Relaxed structures: Ta3W2C5

Hydrostatic pressure was applied to Ta3W2C5. The atoms and the lattice relaxed at each pressure.

Ta3W2C5 (I4/mmm), unstable to distortion according to a learned potential, relaxed in r2SCAN (VASP):
{"group": "I4/mmm", "cell": {"a": 3.127, "c": 22.209}, "sites": [["C", "2a", 0, 0, 0], ["C", "4e", 0, 0, 0.2006], ["C", "4e", 0, 0, 0.4009], ["Ta", "2b", 0, 0, 0.5], ["Ta", "4e", 0, 0, 0.3025], ["W", "4e", 0, 0, 0.1008]]}

Ta3W2C5 (I4/mmm), at 2 GPa, relaxed in PBE (VASP):
{"group": "I4/mmm", "cell": {"a": 3.131, "c": 22.195}, "sites": [["C", "2a", 0, 0, 0], ["C", "4e", 0, 0, 0.2004], ["C", "4e", 0, 0, 0.4008], ["Ta", "2b", 0, 0, 0.5], ["Ta", "4e", 0, 0, 0.302], ["W", "4e", 0, 0, 0.1005]]}

Ta3W2C5 (I4/mmm), at 4 GPa, relaxed in PBE (VASP):
{"group": "I4/mmm", "cell": {"a": 3.125, "c": 22.15}, "sites": [["C", "2a", 0, 0, 0], ["C", "4e", 0, 0, 0.2004], ["C", "4e", 0, 0, 0.4008], ["Ta", "2b", 0, 0, 0.5], ["Ta", "4e", 0, 0, 0.302], ["W", "4e", 0, 0, 0.1005]]}

Ta3W2C5 (I4/mmm), at 6 GPa, relaxed in PBE (VASP):
{"group": "I4/mmm", "cell": {"a": 3.119, "c": 22.107}, "sites": [["C", "2a", 0, 0, 0], ["C", "4e", 0, 0, 0.2004], ["C", "4e", 0, 0, 0.4008], ["Ta", "2b", 0, 0, 0.5], ["Ta", "4e", 0, 0, 0.3019], ["W", "4e", 0, 0, 0.1004]]}

Ta3W2C5 (I4/mmm), at 6 GPa, relaxed in r2SCAN (VASP):
{"group": "I4/mmm", "cell": {"a": 3.111, "c": 22.078}, "sites": [["C", "2a", 0, 0, 0], ["C", "4e", 0, 0, 0.2006], ["C", "4e", 0, 0, 0.4009], ["Ta", "2b", 0, 0, 0.5], ["Ta", "4e", 0, 0, 0.3024], ["W", "4e", 0, 0, 0.1007]]}
